Relaxed structures: ZnHgSSe

The amount of Ag in ZnHgSSe was varied, by putting it in place of one Zn atom in cells of 28 and 16 atoms. In each cell the atoms and the lattice relaxed.

Ag substituting for Zn in ZnHgSSe (R3m), 14.3% Ag, relaxed in PBEsol (VASP):
{"group": "R3", "cell": {"a": 10.797, "c": 20.007}, "sites": [["Ag", "3a", 0, 0, 0.001], ["Hg", "3a", 0, 0, 0.4985], ["Hg", "9b", 0.0449, 0.2368, 0.1665], ["Hg", "9b", 0.1392, 0.7143, 0.4987], ["S", "3a", 0, 0, 0.1231], ["S", "9b", 0.0468, 0.2362, 0.785], ["S", "9b", 0.1456, 0.7176, 0.1172], ["Se", "3a", 0, 0, 0.6301], ["Se", "9b", 0.0442, 0.2382, 0.2982], ["Se", "9b", 0.1346, 0.7166, 0.629], ["Zn", "9b", 0.0479, 0.2367, 0.6693], ["Zn", "9b", 0.1406, 0.7101, 0.0017]]}

Ag substituting for Zn in ZnHgSSe (R3m), 25% Ag, relaxed in PBEsol (VASP):
{"group": "R3m", "cell": {"a": 8.184, "c": 20.009}, "sites": [["Ag", "3a", 0, 0, 0.9999], ["Hg", "3a", 0, 0, 0.502], ["Hg", "9b", 0.0031, 0.5016, 0.5006], ["S", "3a", 0, 0, 0.8792], ["S", "9b", 0.002, 0.501, 0.8816], ["Se", "3a", 0, 0, 0.3694], ["Se", "9b", 0.0108, 0.5054, 0.3701], ["Zn", "9b", 0.1671, 0.3342, 0.3309]]}
